Crystal record: Y3Al2S6 (C2/m)

This crystal was derived from Sc5S6 (C2/m) by replacing Sc by Al, then replacing 60% of the Al by Y in an ordered pattern.

How was it computed?
Structure relaxed by r2SCAN in the program VASP. Also run on that structure: the hybrid HSE06 (VASP). Relaxed separately: PBEsol (VASP) and the machine-learned potential PET-MAD-S 1.6.

Computing times, on virtual CPUs of a shared Intel Xeon server
Method | k-points | One run
r2SCAN (VASP) | 6×6×5 | not given
r2SCAN (GPAW) | 6×6×5 | 5.1 min on 8 CPUs
PBEsol (VASP) | 6×6×5 | not given
TASK (VASP) | 6×6×5 | not given
LAK (VASP) | 6×6×5 | not given
HSE06 (VASP) | 6×6×6 | not given
HSE03 (VASP) | 6×6×6 | not given
PET-MAD-S 1.6 | n/a | under 1 s on 1 CPU
One run is the wall time to compute the 11-atom cell from scratch, at fixed geometry with those k-points, plus any analysis of its bands, orbitals and charges, which differs between methods. HSE06 (VASP) takes its exact exchange from every second k-point along each axis. HSE03 (VASP) takes its exact exchange from every second k-point along each axis.

The formation energy's elemental references include the S8 molecule. HSE06 tends to make a metal's bands too wide and its moments too large, so a GGA is often nearer to measurement. The density of states is a broadened average over interpolated bands, and can be 20% or more from the value at the Fermi level itself.

Where are the atoms?
{"space_group": "C2/m (No. 12)", "abc_angstrom": [6.353, 11.243, 6.603], "angles": [90, 107.69, 90], "sites": [["S", "4i", 0.7, 0, 0.2276], ["S", "8j", 0.2429, 0.1871, 0.2197], ["Y", "2a", 0, 0, 0], ["Al", "4g", 0, 0.3354, 0], ["Y", "4h", 0, 0.1544, 0.5]]}

What is known of its stability?
At 0 K, PET-MAD-S 1.6 finds no imaginary vibration at the zone centre. Its r2SCAN energy of mixing from Al5S6 and Y5S6 in the C2/m structure is +121 meV/atom.

What does the calculation predict?
Formation energy (eV/atom): r2SCAN gives −1.663, PBEsol gives −1.538, PET-MAD-S 1.6 gives −1.717
Volume per atom (Å³): r2SCAN gives 20.42, PBEsol gives 19.85, PET-MAD-S 1.6 gives 20.66
Bulk modulus (GPa): PET-MAD-S 1.6 gives 65
Density of states within 0.4 eV of E_F (states/eV per atom): r2SCAN gives 0.47, HSE06 gives 0.41, PBEsol gives 0.47

It has no band gap in r2SCAN, and the states at the Fermi level are mainly Y d. It has none in HSE06 or HSE03 either.